Relaxed structures: GeS

In a sheet of GeS, every Ge atom was replaced by Zn, Sn or Pb. Each began in the structure of GeS, and the atoms and the in-plane lattice relaxed within its symmetry.

A sheet of GeS, relaxed in PBE (GPAW):
2
Lattice="3.4858 0 0 -1.7429 3.0188 0 0 0 14.3194" pbc="T T F"
Ge 0 0 6.479
S 0 2.013 7.84

A sheet of ZnS, unstable to distortion according to a learned potential, relaxed in PBE (GPAW):
2
Lattice="3.8888 0 0 -1.9444 3.3678 0 0 0 14.3705" pbc="T T F"
Zn 0 0 7.185
S 0 2.245 7.185

A sheet of SnS, relaxed in PBE (GPAW):
2
Lattice="3.7462 0 0 -1.8731 3.2443 0 0 0 14.4667" pbc="T T F"
Sn 0 0 6.503
S 0 2.163 7.964

A sheet of PbS, relaxed in PBE (GPAW):
2
Lattice="3.9393 0 0 -1.9696 3.4115 0 0 0 14.6243" pbc="T T F"
Pb 0 0 6.591
S 0 2.274 8.033
